Crystal record: IrCu2Al3 (Fmm2)

IrCu2Al3 was built from RuCu2Al3 (Fmm2; itself made from Al2Cu by substitution) by replacing Ru by Ir.

The geometry is from r2SCAN (VASP, 500 eV cutoff) under symmetry constraints. Values from the machine-learned potential MACE-MPA-0 follow a separate relaxation.

Computing times, on virtual CPUs of a shared server
Method | k-points | One run
r2SCAN (VASP) | 10×10×10 | not given
r2SCAN (GPAW) | 10×10×10 | 6 min on 8 CPUs
MACE-MPA-0 | n/a | under 1 s on 1 CPU
One run is the wall time to compute the 6-atom cell from scratch, at fixed geometry with those k-points, plus any analysis of its bands, orbitals and charges, which differs between methods.

A machine-learned potential finds that this structure, once disturbed, distorts and gains at least 171 meV per atom. The density of states is a broadened average over interpolated bands, and can be 20% or more from the value at the Fermi level itself.

data_IrCu2Al3
_symmetry_space_group_name_H-M 'Fmm2'
_symmetry_Int_Tables_number 42
_cell_length_a 4.61
_cell_length_b 8.297
_cell_length_c 8.593
_cell_angle_alpha 90
_cell_angle_beta 90
_cell_angle_gamma 90
loop_
_atom_site_label
_atom_site_fract_x
_atom_site_fract_y
_atom_site_fract_z
Al1 0 0.164 0.0206
Al2 0 0 0.3207
Cu1 0.25 0.25 0.2659
Ir1 0 0 0.6063

Property | r2SCAN | MACE-MPA-0
Formation energy (eV/atom) | −0.301 | −0.255
Volume per atom (Å³) | 13.69 | 14.01
Density of states at E_F (states/eV per atom) | 0.30 | n/a

It has no band gap in r2SCAN.

At 0 K, MACE-MPA-0 finds it unstable, with imaginary vibration at the zone centre (down to 45i cm⁻¹).